Relaxed structures: Hf3TiSe5Te3

A uniaxial stress strained Hf3TiSe5Te3 along [1-100]. Positive strain is tensile. Indices refer to the conventional cell of the ordered crystal (P3m1). The atoms and the rest of the lattice relaxed, so that the only stress is the imposed one.

Hf3TiSe5Te3 (P3m1), relaxed in rev-vdW-DF2 (VASP):
{"group": "P3m1", "cell": {"a": 3.752, "c": 25.467}, "sites": [["Hf", "1a", 0, 0, 0.2506], ["Hf", "1a", 0, 0, 0.7528], ["Hf", "1a", 0, 0, 0.9943], ["Se", "1b", "1/3", "2/3", 0.0564], ["Se", "1b", "1/3", "2/3", 0.8147], ["Se", "1c", "2/3", "1/3", 0.4429], ["Se", "1c", "2/3", "1/3", 0.6909], ["Se", "1c", "2/3", "1/3", 0.9326], ["Te", "1b", "1/3", "2/3", 0.3237], ["Te", "1b", "1/3", "2/3", 0.5671], ["Te", "1c", "2/3", "1/3", 0.1775], ["Ti", "1a", 0, 0, 0.4965]]}

Hf3TiSe5Te3 (P3m1), +0.8% uniaxial strain along [1-100], relaxed in r2SCAN+D3(BJ) (VASP):
{"group": "Cm", "cell": {"a": 6.575, "b": 3.761, "c": 25.581, "beta": 90.16}, "sites": [["Hf", "2a", 0, 0, 0.006], ["Hf", "2a", 0, 0, 0.7492], ["Hf", "2a", 0.0001, 0, 0.2471], ["Se", "2a", 0.1667, 0.5, 0.9457], ["Se", "2a", 0.1668, 0.5, 0.1869], ["Se", "2a", 0.3333, 0, 0.0661], ["Se", "2a", 0.3333, 0, 0.5557], ["Se", "2a", 0.3334, 0, 0.3073], ["Te", "2a", 0.1667, 0.5, 0.4342], ["Te", "2a", 0.1668, 0.5, 0.6777], ["Te", "2a", 0.3332, 0, 0.8207], ["Ti", "2a", 0.4998, 0.5, 0.5033]]}

Hf3TiSe5Te3 (P3m1), +0.8% uniaxial strain along [1-100], relaxed in rev-vdW-DF2 (VASP):
{"group": "Cm", "cell": {"a": 6.551, "b": 3.746, "c": 25.428, "beta": 90.17}, "sites": [["Hf", "2a", 0, 0, 0.7494], ["Hf", "2a", 0.5, 0.5, 0.0057], ["Hf", "2a", 0.5, 0.5, 0.2472], ["Se", "2a", 0.1666, 0.5, 0.9438], ["Se", "2a", 0.1668, 0.5, 0.1855], ["Se", "2a", 0.3332, 0, 0.0673], ["Se", "2a", 0.3333, 0, 0.5569], ["Se", "2a", 0.3333, 0, 0.309], ["Te", "2a", 0.1667, 0.5, 0.4329], ["Te", "2a", 0.1668, 0.5, 0.6764], ["Te", "2a", 0.3332, 0, 0.8224], ["Ti", "2a", 0.0001, 0, 0.5035]]}

Hf3TiSe5Te3 (P3m1), +1.6% uniaxial strain along [1-100], relaxed in r2SCAN+D3(BJ) (VASP):
{"group": "Cm", "cell": {"a": 6.628, "b": 3.756, "c": 25.54, "beta": 90.29}, "sites": [["Hf", "2a", 0, 0, 0.2471], ["Hf", "2a", 0.0001, 0, 0.7492], ["Hf", "2a", 0.0001, 0, 0.006], ["Se", "2a", 0.1667, 0.5, 0.9458], ["Se", "2a", 0.1669, 0.5, 0.1871], ["Se", "2a", 0.333, 0, 0.5556], ["Se", "2a", 0.3332, 0, 0.066], ["Se", "2a", 0.3334, 0, 0.3072], ["Te", "2a", 0.1665, 0.5, 0.4342], ["Te", "2a", 0.167, 0.5, 0.6778], ["Te", "2a", 0.3331, 0, 0.8206], ["Ti", "2a", 0.4999, 0.5, 0.5033]]}

Hf3TiSe5Te3 (P3m1), +1.6% uniaxial strain along [1-100], relaxed in rev-vdW-DF2 (VASP):
{"group": "Cm", "cell": {"a": 6.603, "b": 3.74, "c": 25.392, "beta": 90.32}, "sites": [["Hf", "2a", 0.0001, 0, 0.7494], ["Hf", "2a", 0.4999, 0.5, 0.0058], ["Hf", "2a", 0.5, 0.5, 0.2472], ["Se", "2a", 0.1666, 0.5, 0.9439], ["Se", "2a", 0.1669, 0.5, 0.1856], ["Se", "2a", 0.333, 0, 0.0672], ["Se", "2a", 0.3332, 0, 0.5568], ["Se", "2a", 0.3333, 0, 0.3089], ["Te", "2a", 0.1665, 0.5, 0.4329], ["Te", "2a", 0.167, 0.5, 0.6764], ["Te", "2a", 0.3331, 0, 0.8223], ["Ti", "2a", 0.0003, 0, 0.5034]]}

Hf3TiSe5Te3 (P3m1), +2.4% uniaxial strain along [1-100], relaxed in r2SCAN+D3(BJ) (VASP):
{"group": "Cm", "cell": {"a": 6.68, "b": 3.752, "c": 25.49, "beta": 90.42}, "sites": [["Hf", "2a", 0, 0, 0.7492], ["Hf", "2a", 0.0001, 0, 0.2472], ["Hf", "2a", 0.0001, 0, 0.0061], ["Se", "2a", 0.1668, 0.5, 0.9459], ["Se", "2a", 0.1671, 0.5, 0.1872], ["Se", "2a", 0.3329, 0, 0.5554], ["Se", "2a", 0.3331, 0, 0.0659], ["Se", "2a", 0.3335, 0, 0.3071], ["Te", "2a", 0.1667, 0.5, 0.4343], ["Te", "2a", 0.1672, 0.5, 0.6779], ["Te", "2a", 0.3328, 0, 0.8204], ["Ti", "2a", 0.4996, 0.5, 0.5033]]}

Hf3TiSe5Te3 (P3m1), +2.4% uniaxial strain along [1-100], relaxed in rev-vdW-DF2 (VASP):
{"group": "Cm", "cell": {"a": 6.655, "b": 3.735, "c": 25.354, "beta": 90.47}, "sites": [["Hf", "2a", 0.0001, 0, 0.7494], ["Hf", "2a", 0.5, 0.5, 0.2473], ["Hf", "2a", 0.5, 0.5, 0.0058], ["Se", "2a", 0.1666, 0.5, 0.9441], ["Se", "2a", 0.1671, 0.5, 0.1858], ["Se", "2a", 0.3329, 0, 0.0672], ["Se", "2a", 0.3331, 0, 0.5566], ["Se", "2a", 0.3334, 0, 0.3088], ["Te", "2a", 0.1664, 0.5, 0.433], ["Te", "2a", 0.1672, 0.5, 0.6765], ["Te", "2a", 0.3329, 0, 0.8222], ["Ti", "2a", 0.0004, 0, 0.5034]]}

Hf3TiSe5Te3 (P3m1), +2.4% uniaxial strain along [1-100], other dimensions held, relaxed in r2SCAN+D3(BJ) (VASP):
{"group": "Cm", "cell": {"a": 6.68, "b": 3.766, "c": 25.623, "beta": 90.0}, "sites": [["Hf", "2a", 0.0002, 0, 0.2472], ["Hf", "2a", 0.4999, 0.5, 0.7491], ["Hf", "2a", 0.4999, 0.5, 0.0059], ["Se", "2a", 0.1677, 0.5, 0.9462], ["Se", "2a", 0.1685, 0.5, 0.1876], ["Se", "2a", 0.3314, 0, 0.0653], ["Se", "2a", 0.3322, 0, 0.5553], ["Se", "2a", 0.3322, 0, 0.3067], ["Te", "2a", 0.1685, 0.5, 0.4349], ["Te", "2a", 0.1685, 0.5, 0.6783], ["Te", "2a", 0.331, 0, 0.82], ["Ti", "2a", 0.5, 0.5, 0.5035]]}

Hf3TiSe5Te3 (P3m1), +2.4% uniaxial strain along [1-100], other dimensions held, relaxed in rev-vdW-DF2 (VASP):
{"group": "Cm", "cell": {"a": 6.655, "b": 3.752, "c": 25.467, "beta": 90.0}, "sites": [["Hf", "2a", 0.0001, 0, 0.7493], ["Hf", "2a", 0.0001, 0, 0.2472], ["Hf", "2a", 0.4996, 0.5, 0.0057], ["Se", "2a", 0.1677, 0.5, 0.9444], ["Se", "2a", 0.1686, 0.5, 0.1862], ["Se", "2a", 0.3311, 0, 0.0667], ["Se", "2a", 0.332, 0, 0.5563], ["Se", "2a", 0.332, 0, 0.3084], ["Te", "2a", 0.1681, 0.5, 0.4335], ["Te", "2a", 0.1689, 0.5, 0.6769], ["Te", "2a", 0.3313, 0, 0.8217], ["Ti", "2a", 0.0005, 0, 0.5036]]}
